SnCd3Se2Te2 (C2/m)

This crystal was derived from SnGe3Se2Te2 (C2/m; itself made from GeTe by substitution) by replacing Ge by Cd.

How was it computed?
The geometry is from PBEsol (VASP, 500 eV cutoff) under symmetry constraints. Values from the machine-learned potential MACE-MPA-0 follow a separate relaxation.

Computing times, on virtual CPUs of a shared server
Method | k-points | One run
PBEsol (VASP) | 10×10×6 | 3.8 min on 8 CPUs
MACE-MPA-0 | n/a | under 1 s on 1 CPU
One run is the wall time to compute the 8-atom cell from scratch, at fixed geometry with those k-points, plus any analysis of its bands, orbitals and charges, which differs between methods.

A machine-learned potential finds that this structure, once disturbed, distorts and gains at least 17 meV per atom. The density of states is a broadened average over interpolated bands, and can be 20% or more from the value at the Fermi level itself.

Where are the atoms?
The crystal is monoclinic (C2/m). Its primitive cell in POSCAR format:
SnCd3Se2Te2
1.0
6.9079 -2.0918 -0.0355
6.9079 2.0918 -0.0355
-1.2926 0 7.0843
Cd Se Sn Te
3 2 1 2
Direct
0 0 0
0.7612 0.7612 0.2261
0.2388 0.2388 0.7739
0.6256 0.6256 0.878
0.3744 0.3744 0.122
0.5 0.5 0.5
0.1324 0.1324 0.3617
0.8676 0.8676 0.6383

What is known of its stability?
At 0 K, MACE-MPA-0 finds a vibration that is very soft or unstable.

What does the calculation predict?
Property | PBEsol | MACE-MPA-0
Formation energy (eV/atom) | −0.372 | −0.390
Volume per atom (Å³) | 25.57 | 27.28
Bulk modulus (GPa) | n/a | 32
Density of states at E_F (states/eV per atom) | 0.13 | n/a

It has no band gap in PBEsol.